Relaxed structures: HfTa3C2

One point defect at a time was put into HfTa3C2: Ta interstitial; H interstitial; O interstitial. The perfect cell has 48 atoms. Its lattice was held, and the atoms relaxed.

HfTa3C2 (P63/mmc), relaxed in r2SCAN+rVV10:
{"group": "P6_3/mmc", "cell": {"a": 3.126, "c": 20.18}, "sites": [["C", "4f", "1/3", "2/3", 0.0649], ["Hf", "2b", 0, 0, 0.25], ["Ta", "2a", 0, 0, 0], ["Ta", "4f", "1/3", "2/3", 0.6255]]}

A neutral Ta interstitial in HfTa3C2 (P63/mmc), 48-atom cell, relaxed in r2SCAN:
{"group": "P3m1", "cell": {"a": 6.267, "c": 20.237}, "sites": [["C", "1a", 0, 0, 0.0607], ["C", "1a", 0, 0, 0.4445], ["C", "1b", "1/3", "2/3", 0.5703], ["C", "1b", "1/3", "2/3", 0.9315], ["C", "3d", 0.013, 0.5065, 0.4421], ["C", "3d", 0.3324, 0.1662, 0.9318], ["C", "3d", 0.3347, 0.1673, 0.5705], ["C", "3d", 0.5025, 0.005, 0.0592], ["Hf", "1c", "2/3", "1/3", 0.2627], ["Hf", "1c", "2/3", "1/3", 0.7504], ["Hf", "3d", 0.1673, 0.3345, 0.7515], ["Hf", "3d", 0.1878, 0.3755, 0.2339], ["Ta", "1a", 0, 0, 0.3009], ["Ta", "1a", 0, 0, 0.6302], ["Ta", "1a", 0, 0, 0.8725], ["Ta", "1b", "1/3", "2/3", 0.1134], ["Ta", "1b", "1/3", "2/3", 0.3754], ["Ta", "1c", "2/3", "1/3", 0.5065], ["Ta", "1c", "2/3", "1/3", 0.9957], ["Ta", "3d", 0.0006, 0.5003, 0.63], ["Ta", "3d", 0.1654, 0.3309, 0.9957], ["Ta", "3d", 0.1671, 0.3343, 0.5059], ["Ta", "3d", 0.3364, 0.1682, 0.1199], ["Ta", "3d", 0.3439, 0.172, 0.3863], ["Ta", "3d", 0.5001, 0.0001, 0.8724]]}

A neutral Ta interstitial in HfTa3C2 (P63/mmc), 48-atom cell, relaxed in PBEsol:
{"group": "P3m1", "cell": {"a": 6.224, "c": 20.134}, "sites": [["C", "1b", "1/3", "2/3", 0.0604], ["C", "1b", "1/3", "2/3", 0.4446], ["C", "1c", "2/3", "1/3", 0.5709], ["C", "1c", "2/3", "1/3", 0.931], ["C", "3d", 0.1662, 0.3323, 0.5712], ["C", "3d", 0.167, 0.3341, 0.9311], ["C", "3d", 0.3284, 0.1642, 0.0589], ["C", "3d", 0.3462, 0.1731, 0.4425], ["Hf", "1a", 0, 0, 0.2628], ["Hf", "1a", 0, 0, 0.7507], ["Hf", "3d", 0.5007, 0.0014, 0.7514], ["Hf", "3d", 0.5211, 0.0422, 0.2334], ["Ta", "1a", 0, 0, 0.5068], ["Ta", "1a", 0, 0, 0.9951], ["Ta", "1b", "1/3", "2/3", 0.3007], ["Ta", "1b", "1/3", "2/3", 0.6308], ["Ta", "1b", "1/3", "2/3", 0.8721], ["Ta", "1c", "2/3", "1/3", 0.1131], ["Ta", "1c", "2/3", "1/3", 0.3765], ["Ta", "3d", 0.0023, 0.5011, 0.9954], ["Ta", "3d", 0.1613, 0.3226, 0.3867], ["Ta", "3d", 0.1652, 0.3303, 0.1192], ["Ta", "3d", 0.3332, 0.1666, 0.8719], ["Ta", "3d", 0.3338, 0.1669, 0.6305], ["Ta", "3d", 0.5004, 0.0008, 0.5066]]}

A neutral Ta interstitial in HfTa3C2 (P63/mmc), 48-atom cell, relaxed in r2SCAN+rVV10:
{"group": "P3m1", "cell": {"a": 6.253, "c": 20.18}, "sites": [["C", "1a", 0, 0, 0.0611], ["C", "1a", 0, 0, 0.4441], ["C", "1b", "1/3", "2/3", 0.5701], ["C", "1b", "1/3", "2/3", 0.9317], ["C", "3d", 0.0125, 0.5063, 0.4418], ["C", "3d", 0.3324, 0.1662, 0.9319], ["C", "3d", 0.3346, 0.1673, 0.5704], ["C", "3d", 0.5026, 0.0053, 0.0596], ["Hf", "1c", "2/3", "1/3", 0.2621], ["Hf", "1c", "2/3", "1/3", 0.7503], ["Hf", "3d", 0.1673, 0.3346, 0.7514], ["Hf", "3d", 0.1888, 0.3776, 0.2344], ["Ta", "1a", 0, 0, 0.2994], ["Ta", "1a", 0, 0, 0.6303], ["Ta", "1a", 0, 0, 0.8724], ["Ta", "1b", "1/3", "2/3", 0.1138], ["Ta", "1b", "1/3", "2/3", 0.3753], ["Ta", "1c", "2/3", "1/3", 0.506], ["Ta", "1c", "2/3", "1/3", 0.9959], ["Ta", "3d", 0.0005, 0.5003, 0.6301], ["Ta", "3d", 0.1654, 0.3308, 0.9959], ["Ta", "3d", 0.1671, 0.3342, 0.5057], ["Ta", "3d", 0.3363, 0.1682, 0.1206], ["Ta", "3d", 0.3433, 0.1717, 0.3856], ["Ta", "3d", 0.5001, 0.0002, 0.8723]]}

A neutral H interstitial in HfTa3C2 (P63/mmc), 48-atom cell, relaxed in r2SCAN:
{"group": "P3m1", "cell": {"a": 6.267, "c": 20.237}, "sites": [["C", "1a", 0, 0, 0.0656], ["C", "1a", 0, 0, 0.4364], ["C", "1b", "1/3", "2/3", 0.566], ["C", "1b", "1/3", "2/3", 0.9355], ["C", "3d", 0.0009, 0.5005, 0.4363], ["C", "3d", 0.3334, 0.1667, 0.5659], ["C", "3d", 0.3335, 0.1667, 0.9352], ["C", "3d", 0.5001, 0.0002, 0.0648], ["H", "1b", "1/3", "2/3", 0.2146], ["Hf", "1c", "2/3", "1/3", 0.2497], ["Hf", "1c", "2/3", "1/3", 0.7512], ["Hf", "3d", 0.1602, 0.3203, 0.2531], ["Hf", "3d", 0.1671, 0.3342, 0.7504], ["Ta", "1a", 0, 0, 0.6261], ["Ta", "1a", 0, 0, 0.875], ["Ta", "1b", "1/3", "2/3", 0.1233], ["Ta", "1b", "1/3", "2/3", 0.3755], ["Ta", "1c", "2/3", "1/3", 0.0003], ["Ta", "1c", "2/3", "1/3", 0.5012], ["Ta", "3d", 0.0002, 0.5001, 0.8751], ["Ta", "3d", 0.1665, 0.333, 0.0002], ["Ta", "3d", 0.1668, 0.3337, 0.5011], ["Ta", "3d", 0.3333, 0.1667, 0.3761], ["Ta", "3d", 0.3344, 0.1672, 0.1254], ["Ta", "3d", 0.5001, 0.0003, 0.6261]]}

A neutral H interstitial in HfTa3C2 (P63/mmc), 48-atom cell, relaxed in PBEsol:
{"group": "P3m1", "cell": {"a": 6.224, "c": 20.134}, "sites": [["C", "1a", 0, 0, 0.0657], ["C", "1a", 0, 0, 0.4363], ["C", "1b", "1/3", "2/3", 0.5663], ["C", "1b", "1/3", "2/3", 0.9352], ["C", "3d", 0.0009, 0.5005, 0.4362], ["C", "3d", 0.3333, 0.1667, 0.5662], ["C", "3d", 0.3334, 0.1667, 0.9349], ["C", "3d", 0.5002, 0.0004, 0.0649], ["H", "1b", "1/3", "2/3", 0.2152], ["Hf", "1c", "2/3", "1/3", 0.2496], ["Hf", "1c", "2/3", "1/3", 0.751], ["Hf", "3d", 0.1594, 0.3188, 0.2531], ["Hf", "3d", 0.1671, 0.3341, 0.7505], ["Ta", "1a", 0, 0, 0.6262], ["Ta", "1a", 0, 0, 0.8749], ["Ta", "1b", "1/3", "2/3", 0.1231], ["Ta", "1b", "1/3", "2/3", 0.3758], ["Ta", "1c", "2/3", "1/3", 0.0002], ["Ta", "1c", "2/3", "1/3", 0.5012], ["Ta", "3d", 0.0001, 0.5001, 0.8749], ["Ta", "3d", 0.1665, 0.3331, 0.0001], ["Ta", "3d", 0.1668, 0.3337, 0.5012], ["Ta", "3d", 0.3334, 0.1667, 0.3762], ["Ta", "3d", 0.3344, 0.1672, 0.1253], ["Ta", "3d", 0.5001, 0.0003, 0.6262]]}

A neutral H interstitial in HfTa3C2 (P63/mmc), 48-atom cell, relaxed in r2SCAN+rVV10:
{"group": "P3m1", "cell": {"a": 6.253, "c": 20.18}, "sites": [["C", "1a", 0, 0, 0.0656], ["C", "1a", 0, 0, 0.4363], ["C", "1b", "1/3", "2/3", 0.5661], ["C", "1b", "1/3", "2/3", 0.9355], ["C", "3d", 0.0009, 0.5005, 0.4363], ["C", "3d", 0.3334, 0.1667, 0.5659], ["C", "3d", 0.3334, 0.1667, 0.9352], ["C", "3d", 0.5001, 0.0002, 0.0649], ["H", "1b", "1/3", "2/3", 0.2149], ["Hf", "1c", "2/3", "1/3", 0.2497], ["Hf", "1c", "2/3", "1/3", 0.7514], ["Hf", "3d", 0.1602, 0.3204, 0.2531], ["Hf", "3d", 0.1671, 0.3342, 0.7504], ["Ta", "1a", 0, 0, 0.6264], ["Ta", "1a", 0, 0, 0.8746], ["Ta", "1b", "1/3", "2/3", 0.1235], ["Ta", "1b", "1/3", "2/3", 0.3752], ["Ta", "1c", "2/3", "1/3", 0.0003], ["Ta", "1c", "2/3", "1/3", 0.5012], ["Ta", "3d", 0.0002, 0.5001, 0.8748], ["Ta", "3d", 0.1665, 0.333, 0.0002], ["Ta", "3d", 0.1668, 0.3337, 0.5011], ["Ta", "3d", 0.3334, 0.1667, 0.3758], ["Ta", "3d", 0.3344, 0.1672, 0.1257], ["Ta", "3d", 0.5001, 0.0003, 0.6264]]}

A neutral O interstitial in HfTa3C2 (P63/mmc), 48-atom cell, relaxed in r2SCAN:
{"group": "P3m1", "cell": {"a": 6.267, "c": 20.237}, "sites": [["C", "1a", 0, 0, 0.0652], ["C", "1a", 0, 0, 0.437], ["C", "1b", "1/3", "2/3", 0.5655], ["C", "1b", "1/3", "2/3", 0.9354], ["C", "3d", 0.3332, 0.1666, 0.9352], ["C", "3d", 0.3335, 0.1668, 0.565], ["C", "3d", 0.5003, 0.0005, 0.0648], ["C", "3d", 0.5006, 0.0012, 0.4353], ["Hf", "1c", "2/3", "1/3", 0.2501], ["Hf", "1c", "2/3", "1/3", 0.7494], ["Hf", "3d", 0.1667, 0.3333, 0.7508], ["Hf", "3d", 0.1675, 0.335, 0.2481], ["O", "1a", 0, 0, 0.3077], ["Ta", "1a", 0, 0, 0.6258], ["Ta", "1a", 0, 0, 0.8749], ["Ta", "1b", "1/3", "2/3", 0.1245], ["Ta", "1b", "1/3", "2/3", 0.3729], ["Ta", "1c", "2/3", "1/3", 0.0003], ["Ta", "1c", "2/3", "1/3", 0.5008], ["Ta", "3d", 0.0002, 0.5001, 0.6256], ["Ta", "3d", 0.1665, 0.3331, 0], ["Ta", "3d", 0.1673, 0.3347, 0.5007], ["Ta", "3d", 0.3319, 0.1659, 0.3751], ["Ta", "3d", 0.3342, 0.1671, 0.1255], ["Ta", "3d", 0.5, 0.0001, 0.8749]]}

A neutral O interstitial in HfTa3C2 (P63/mmc), 48-atom cell, relaxed in PBEsol:
{"group": "P3m1", "cell": {"a": 6.224, "c": 20.134}, "sites": [["C", "1a", 0, 0, 0.0653], ["C", "1a", 0, 0, 0.437], ["C", "1b", "1/3", "2/3", 0.5659], ["C", "1b", "1/3", "2/3", 0.935], ["C", "3d", 0.3331, 0.1666, 0.9349], ["C", "3d", 0.3335, 0.1668, 0.5653], ["C", "3d", 0.5003, 0.0006, 0.0649], ["C", "3d", 0.5004, 0.0008, 0.4352], ["Hf", "1c", "2/3", "1/3", 0.2495], ["Hf", "1c", "2/3", "1/3", 0.7498], ["Hf", "3d", 0.1671, 0.3342, 0.7507], ["Hf", "3d", 0.1684, 0.3367, 0.2481], ["O", "1a", 0, 0, 0.308], ["Ta", "1a", 0, 0, 0.6259], ["Ta", "1a", 0, 0, 0.8748], ["Ta", "1b", "1/3", "2/3", 0.1244], ["Ta", "1b", "1/3", "2/3", 0.3735], ["Ta", "1c", "2/3", "1/3", 0.0001], ["Ta", "1c", "2/3", "1/3", 0.5006], ["Ta", "3d", 0, 0.5, 0.6256], ["Ta", "3d", 0.1665, 0.333, 0], ["Ta", "3d", 0.1674, 0.3347, 0.5008], ["Ta", "3d", 0.3315, 0.1657, 0.3752], ["Ta", "3d", 0.334, 0.167, 0.1253], ["Ta", "3d", 0.5, 0.0001, 0.8748]]}

A neutral O interstitial in HfTa3C2 (P63/mmc), 48-atom cell, relaxed in r2SCAN+rVV10:
{"group": "P3m1", "cell": {"a": 6.253, "c": 20.18}, "sites": [["C", "1a", 0, 0, 0.0653], ["C", "1a", 0, 0, 0.4369], ["C", "1b", "1/3", "2/3", 0.5655], ["C", "1b", "1/3", "2/3", 0.9353], ["C", "3d", 0.3332, 0.1666, 0.9352], ["C", "3d", 0.3335, 0.1668, 0.5651], ["C", "3d", 0.5003, 0.0006, 0.0648], ["C", "3d", 0.5006, 0.0012, 0.4352], ["Hf", "1c", "2/3", "1/3", 0.2503], ["Hf", "1c", "2/3", "1/3", 0.7493], ["Hf", "3d", 0.1666, 0.3333, 0.7508], ["Hf", "3d", 0.1676, 0.3351, 0.248], ["O", "1a", 0, 0, 0.3077], ["Ta", "1a", 0, 0, 0.626], ["Ta", "1a", 0, 0, 0.8747], ["Ta", "1b", "1/3", "2/3", 0.1246], ["Ta", "1b", "1/3", "2/3", 0.3726], ["Ta", "1c", "2/3", "1/3", 0.0003], ["Ta", "1c", "2/3", "1/3", 0.5008], ["Ta", "3d", 0.0002, 0.5001, 0.6258], ["Ta", "3d", 0.1665, 0.3331, 0], ["Ta", "3d", 0.1673, 0.3347, 0.5007], ["Ta", "3d", 0.3319, 0.1659, 0.3749], ["Ta", "3d", 0.3343, 0.1671, 0.1258], ["Ta", "3d", 0.5001, 0.0001, 0.8746]]}
